Computed properties of SnSb2Se2Te2 (I-4m2)

The starting structure is that of GeSb2Te4 (I-4m2), with half of the Te replaced by Se and Ge replaced by Sn in one ordered arrangement.

VASP relaxed the cell in r2SCAN, with PBE PAW potentials (Se, Sn_d, Sb, Te), a 450 eV cutoff, Gaussian smearing of 0.1 eV. That geometry also served for WC (GPAW). A copy was also relaxed with PBEsol (VASP) and the machine-learned potential PET-OMat-S.

Computing times, on virtual CPUs of a shared Intel Xeon server
Method | k-points | One run
r2SCAN (VASP) | 9×9×9 | not given
r2SCAN (GPAW) | 9×9×9 | 3.9 min on 8 CPUs
PBEsol (VASP) | 9×9×9 | not given
WC (GPAW) | 9×9×9 | 2.8 min on 4 CPUs
MN15-L (VASP) | 9×9×9 | not given
HSE06 (VASP) | 5×5×5 | not given
HSEsol (VASP) | 5×5×5 | not given
PET-OMat-S | n/a | under 1 s on 1 CPU
One run is the wall time to compute the 7-atom cell from scratch, at fixed geometry with those k-points, plus any analysis of its bands, orbitals and charges, which differs between methods.

A machine-learned potential finds that this structure, once disturbed, distorts and gains at least 60 meV per atom. The density of states is a broadened average over interpolated bands, and can be 20% or more from the value at the Fermi level itself.

The crystal is tetragonal (I-4m2). Its primitive cell in fractional coordinates:
a, b, c = 7.178, 7.178, 7.178 Å; α, β, γ = 130.1°, 130.1°, 73.25°
Se 0.253 0.253 0
Se 0.747 0.747 0
Sn 0 0 0
Sb 0.5 0.5 0
Sb 0.25 0.75 0.5
Te 0.516 0.016 0.5
Te 0.984 0.484 0.5

At 0 K, PET-OMat-S finds it unstable, with imaginary vibration at the zone centre (down to 126i cm⁻¹).

Method | Formation energy (eV/atom) | Volume per atom (Å³) | Density of states at E_F (states/eV per atom)
r2SCAN | −0.107 | 30.18 | 0.27
PBEsol | −0.117 | 29.23 | 0.32
PET-OMat-S | −0.115 | 30.64 | n/a
WC | n/a | n/a | 0.34

It has no band gap in r2SCAN, and the states at the Fermi level are mainly Te p, Se p and Sb p. With 12×12×12 k-points in place of 9×9×9, r2SCAN gives a density of states at E_F of 0.31 states/eV per atom.